Relaxed structures: CdZnO2

Biaxial strain was applied to CdZnO2 in the (11-20) plane. Positive strain is tensile. Indices refer to the conventional cell of the ordered crystal (R3m). The atoms and the rest of the lattice relaxed, so that the only stress is the imposed one.

CdZnO2 (R3m), -1% biaxial strain in the (11-20) plane, relaxed in PBE (VASP):
{"group": "Cm", "cell": {"a": 5.878, "b": 3.467, "c": 6.013, "beta": 109.02}, "sites": [["Cd", "2a", 0.0066, 0, 0.0074], ["O", "2a", 0.1149, 0.5, 0.8449], ["O", "2a", 0.1293, 0, 0.3977], ["Zn", "2a", 0.4992, 0, 0.5]]}

CdZnO2 (R3m), -0.5% biaxial strain in the (11-20) plane, relaxed in PBE (VASP):
{"group": "Cm", "cell": {"a": 5.907, "b": 3.447, "c": 6.043, "beta": 109.02}, "sites": [["Cd", "2a", 0.0047, 0, 0.0079], ["O", "2a", 0.1148, 0.5, 0.8444], ["O", "2a", 0.1308, 0, 0.397], ["Zn", "2a", 0.4998, 0, 0.5007]]}

CdZnO2 (R3m), +0.5% biaxial strain in the (11-20) plane, relaxed in PBE (VASP):
{"group": "Cm", "cell": {"a": 5.967, "b": 3.409, "c": 6.104, "beta": 109.02}, "sites": [["Cd", "2a", 0.4988, 0.5, 0.9912], ["O", "2a", 0.3669, 0.5, 0.6044], ["O", "2a", 0.3853, 0, 0.1565], ["Zn", "2a", 0.4991, 0, 0.4979]]}

CdZnO2 (R3m), +1% biaxial strain in the (11-20) plane, relaxed in PBE (VASP):
{"group": "Cm", "cell": {"a": 5.996, "b": 3.391, "c": 6.134, "beta": 109.02}, "sites": [["Cd", "2a", 0.4998, 0.5, 0.0091], ["O", "2a", 0.1149, 0.5, 0.8432], ["O", "2a", 0.134, 0, 0.395], ["Zn", "2a", 0.0013, 0.5, 0.5027]]}

CdZnO2 (R3m), +1% biaxial strain in the (11-20) plane, other dimensions held, relaxed in PBE (VASP):
{"group": "Cm", "cell": {"a": 5.996, "b": 3.428, "c": 6.134, "beta": 109.02}, "sites": [["Cd", "2a", 0.4988, 0.5, 0.9918], ["O", "2a", 0.3672, 0.5, 0.6047], ["O", "2a", 0.3851, 0, 0.1561], ["Zn", "2a", 0.4989, 0, 0.4974]]}
